Relaxed structures: PdTaNbS6

One point defect at a time was put into PdTaNbS6: S vacancy (site 2 of 6); S interstitial; H interstitial. The perfect cell has 27 atoms. Its lattice was held, and the atoms relaxed.

A neutral S vacancy (site 2 of 6) in PdTaNbS6 (Cm), 27-atom cell, relaxed in PBE+D3(BJ) (VASP):
26
Lattice="5.7843 -4.8598 0.0848 5.7843 4.8598 0.0848 -4.2574 0 8.8528" pbc="T T T"
Pd 5.863 1.62 0.112
S 2.035 -0.009 1.134
S 7.819 -1.611 1.219
S 7.869 1.62 1.281
S -0.918 -0.021 2.147
S 4.866 -1.599 2.232
S 4.888 1.62 2.279
Nb 0.891 1.62 2.581
Nb 0.918 -1.625 2.653
Nb 6.703 0.005 2.738
S 2.025 -3.24 4.181
S 2.034 0.042 4.161
S 2.034 3.198 4.161
S 5.28 -3.24 4.864
S 5.185 0.059 4.911
S 5.185 3.181 4.911
Ta 0.548 -0.098 6.209
Ta 6.333 -1.522 6.293
Ta 6.422 1.62 6.435
S 2.445 -1.516 6.785
S 2.445 4.756 6.785
S -0.318 1.62 7.729
S -0.527 -1.635 7.801
S 5.257 0.015 7.886
Pd 1.523 -1.549 8.933
Pd 1.523 4.789 8.933

A neutral S interstitial in PdTaNbS6 (Cm), 27-atom cell, relaxed in PBE+D3(BJ) (VASP):
28
Lattice="5.7843 -4.8598 0.0848 5.7843 4.8598 0.0848 -4.2574 0 8.8528" pbc="T T T"
Pd 5.796 -4.829 0.136
Pd 5.796 -1.651 0.136
S 2.054 0.014 1.167
S 7.905 1.62 1.22
S 7.838 -1.634 1.251
S 4.935 1.62 2.071
S -0.952 -0.026 2.176
S 4.832 -1.594 2.261
Nb 0.893 -1.64 2.554
Nb 6.677 0.02 2.639
Nb 0.818 1.62 2.611
S 3.03 1.62 3.83
S 2.064 -3.24 4.092
S 7.73 -1.477 4.344
S 1.946 -0.143 4.259
S -0.399 -1.604 4.836
S 5.385 -0.016 4.921
S 5.304 -3.24 4.975
Ta 0.654 0.012 6.426
Ta 6.491 1.62 6.446
Ta 6.438 -1.632 6.511
S 2.515 1.62 6.748
S 2.497 -1.62 6.855
S 8.281 0 6.94
S -0.493 -1.642 7.829
S 5.292 0.022 7.914
S -0.488 1.62 7.863
Pd 1.645 1.62 8.879

A neutral H interstitial in PdTaNbS6 (Cm), 27-atom cell, relaxed in PBE+D3(BJ) (VASP):
28
Lattice="5.7843 -4.8598 0.0848 5.7843 4.8598 0.0848 -4.2574 0 8.8528" pbc="T T T"
Pd 5.822 -1.57 0.093
Pd 5.822 1.671 0.093
S 7.87 -1.566 1.213
S 2.069 0.05 1.154
S 7.87 1.667 1.213
S -0.907 0.05 2.137
S 4.867 -1.556 2.221
S 4.867 1.657 2.221
Nb 0.89 -1.609 2.574
Nb 0.89 1.709 2.574
Nb 6.719 0.05 2.672
S 2.059 -3.182 4.1
S 2.059 3.282 4.1
S 1.959 0.05 4.172
H 3.356 0.05 4.244
S 5.328 -3.198 4.908
S 5.357 0.05 4.878
S 5.328 3.298 4.908
Ta 6.472 -1.576 6.406
Ta 0.667 0.05 6.374
Ta 6.472 1.676 6.406
S 2.501 -1.569 6.801
S 2.501 1.67 6.801
S 8.287 0.05 6.863
S -0.477 -1.583 7.808
S -0.477 1.683 7.808
S 5.316 0.05 7.863
Pd 1.565 -4.81 8.935
